Relaxed structures: YSc2AlN4

One point defect at a time was put into YSc2AlN4: Y-on-Sc antisite (site 1 of 2); Sc vacancy (site 2 of 2). The perfect cell has 32 atoms. Its lattice was held, and the atoms relaxed.

A neutral Y-on-Sc antisite (site 1 of 2) in YSc2AlN4 (P2/m), 32-atom cell, relaxed in PBEsol (VASP) (doubtful: the cell's symmetry or starting geometry may have kept it from a lower structure):
{"group": "C2/m", "cell": {"a": 12.687, "b": 6.36, "c": 9.047, "beta": 90.41}, "sites": [["Al", "8j", 0.1266, 0.2522, 0.2369], ["N", "4i", 0.0097, 0, 0.248], ["N", "4i", 0.0101, 0.5, 0.2533], ["N", "4i", 0.2424, 0, 0.2426], ["N", "4i", 0.2433, 0.5, 0.2424], ["N", "8j", 0.1224, 0.2582, 0.5122], ["N", "8j", 0.1309, 0.251, 0.0029], ["Sc", "2d", 0, 0.5, 0.5], ["Sc", "4i", 0.2497, 0, 0.0001], ["Sc", "8j", 0.1258, 0.2523, 0.7511], ["Y", "2a", 0, 0, 0], ["Y", "2b", 0, 0.5, 0], ["Y", "2c", 0, 0, 0.5], ["Y", "4i", 0.2495, 0, 0.5004]]}

A neutral Sc vacancy (site 2 of 2) in YSc2AlN4 (P2/m), 32-atom cell, spin-polarized, relaxed in PBEsol (VASP) (doubtful: the cell's symmetry or starting geometry may have kept it from a lower structure):
{"group": "C2/m", "cell": {"a": 12.687, "b": 6.36, "c": 9.047, "beta": 90.41}, "sites": [["Al", "2c", 0, 0, 0.5], ["Al", "2d", 0, 0.5, 0.5], ["Al", "4i", 0.2455, 0, 0.0107], ["N", "4i", 0.0061, 0.5, 0.2435], ["N", "4i", 0.0085, 0, 0.2863], ["N", "4i", 0.2452, 0, 0.2495], ["N", "4i", 0.2458, 0.5, 0.2601], ["N", "8j", 0.1202, 0.262, 0.4977], ["N", "8j", 0.1439, 0.2649, 0.0085], ["Sc", "2b", 0, 0.5, 0], ["Sc", "4i", 0.2476, 0.5, 0.5008], ["Sc", "8j", 0.1253, 0.2476, 0.249], ["Y", "8j", 0.122, 0.2435, 0.7569]]}
